Trigonal Rb4AsF from first principles

The starting structure is that of Li2S (Fm-3m), with S replaced by equal parts of As and F and Li replaced by Rb in one ordered arrangement.

How was it computed?
The geometry is from PBEsol (VASP, 520 eV cutoff) under symmetry constraints. Single-point runs followed with r2SCAN (VASP). Values from the machine-learned potential SevenNet-0 follow a separate relaxation.

Computing times, on virtual CPUs of a shared server
Method | k-points | One run
PBEsol (VASP) | 8×8×8 | 4.5 min on 2 CPUs
r2SCAN (VASP) | 8×8×8 | 5.3 min on 8 CPUs
SevenNet-0 | n/a | under 1 s on 1 CPU
One run is the wall time to compute the 6-atom cell from scratch, at fixed geometry with those k-points, plus any analysis of its bands, orbitals and charges, which differs between methods.

A machine-learned potential finds that this structure, once disturbed, distorts and gains at least 91 meV per atom. The density of states is a broadened average over interpolated bands, and can be 20% or more from the value at the Fermi level itself. The orbitals' densities at the program's own Fermi level add up to more than the PBEsol density of states. Two such values in three are over 10% too low, and some by half.

Where are the atoms?
The crystal is trigonal (R-3m). Its primitive cell in extended XYZ format, in Å:
6
Lattice="3.0234 5.2367 0 -3.0234 5.2367 0 0 -3.4911 6.5452" pbc="T T T"
F 0 3.491 3.273
As 0 0 0
Rb 0 0 3.431
Rb 0 3.491 0.715
Rb 0 3.491 5.83
Rb 0 6.982 3.114

What does the calculation predict?
Property | Method and value
Band gap (eV) | PBEsol gives 0.00, r2SCAN gives 0.45
Formation energy (eV/atom) | PBEsol gives −0.936, SevenNet-0 gives −0.878
Volume per atom (Å³) | PBEsol gives 34.54, SevenNet-0 gives 34.35
Bulk modulus (GPa) | SevenNet-0 gives 18
Density of states at E_F (states/eV per atom) | PBEsol gives 0.04

It has no band gap in PBEsol, and the states at the Fermi level are mainly As p.

What is known of its stability?
At 0 K, SevenNet-0 finds it unstable, with imaginary vibration at the zone centre (down to 119i cm⁻¹).